Orthorhombic ZrTeSe5 from first principles

This crystal was derived from ZrWO5 (Pmn21; itself made from Ta2O5 by substitution) by replacing W by Te, then replacing O by Se.

How was it computed?
Structure relaxed by PBEsol in the program VASP.

Computing times, on virtual CPUs of a shared server
Method | k-points | One run
PBEsol (VASP) | 8×8×8 | 2.8 min on 4 CPUs
One run is the wall time to compute the 7-atom cell from scratch, at fixed geometry with those k-points, plus any analysis of its bands, orbitals and charges, which differs between methods.

An atom moved by 1.4 Å as the cell relaxed, so its bonds may not be those that it was built with. A machine-learned potential finds that this structure, once disturbed, distorts and gains at least 88 meV per atom. The density of states is a broadened average over interpolated bands, and can be 20% or more from the value at the Fermi level itself.

Where are the atoms?
The crystal is orthorhombic (Amm2). Its primitive cell in POSCAR format:
ZrTeSe5
1.0
0 0 -4.7996
8.5236 2.736 0
8.5236 -2.736 0
Se Zr Te
5 1 1
Direct
0 0.6708 0.6708
0 0.311 0.311
0.5 0.931 0.931
0.5 0.1109 0.1109
0 0.9967 0.9967
0 0.1572 0.1572
0 0.8224 0.8224

What does the calculation predict?
Property | PBEsol
Formation energy (eV/atom) | −0.268
Volume per atom (Å³) | 31.98
Density of states at E_F (states/eV per atom) | 0.45

It has no band gap in PBEsol, and the states at the Fermi level are mainly Se p. The machine-learned potential MACE-MPA-0 has no result, as it relaxes the crystal to another structure.